Trigonal GeSi6C7 from first principles

GeSi6C7 was built from SnSi6C7 (R3m; itself made from SiC by substitution) by replacing Sn by Ge.

How was it computed?
PBE: plane-wave DFT, gave the structure
SevenNet-0+D3(BJ): machine-learned potential, relaxed for itself
r2SCAN: meta-GGA DFT, at the PBE geometry

Computing times, on virtual CPUs of a shared Intel Xeon (Granite Rapids) server
Method | k-points | One run
PBE | 9×9×9 | 2 min on 1 CPU
r2SCAN | 9×9×9 | 87 s on 1 CPU
SevenNet-0+D3(BJ) | n/a | under 1 s on 1 CPU
One run is the wall time to compute the 14-atom cell from scratch, at fixed geometry with those k-points, plus any analysis of its bands, orbitals and charges, which differs between methods.

The formation energy's elemental references include diamond-cubic C.

What does the calculation predict?
Property | Method and value
Band gap (eV) | PBE gives 1.71, r2SCAN gives 2.03
Formation energy (eV/atom) | PBE gives −0.169, SevenNet-0+D3(BJ) gives −0.223
Volume per atom (Å³) | PBE gives 10.74, SevenNet-0+D3(BJ) gives 10.52
Bulk modulus (GPa) | SevenNet-0+D3(BJ) gives 217

In PBE the gap is indirect; the valence edge is mainly C p; the conduction edge is mainly Si p and C s.

What has been measured?
A sample of this composition has been made, with a cell that fits F-43m (Chiu et al., 1995).

What is known of its stability?
At 0 K, SevenNet-0+D3(BJ) finds no imaginary vibration in a supercell of 56 atoms.

Where are the atoms?
data_GeSi6C7
_symmetry_space_group_name_H-M 'R3m'
_symmetry_Int_Tables_number 160
_cell_length_a 3.118
_cell_length_b 3.118
_cell_length_c 53.558
_cell_angle_alpha 90
_cell_angle_beta 90
_cell_angle_gamma 120
loop_
_atom_site_label
_atom_site_fract_x
_atom_site_fract_y
_atom_site_fract_z
C1 0 0 0.1543
C2 0 0 0.2486
C3 0 0 0.3932
C4 0 0 0.5347
C5 0 0 0.6794
C6 0 0 0.7738
C7 0 0 0.9659
Si1 0 0 0.1898
Si2 0 0 0.4287
Si3 0 0 0.5703
Si4 0 0 0.7149
Si5 0 0 0.8093
Si6 0 0 0.0011
Ge1 0 0 0.286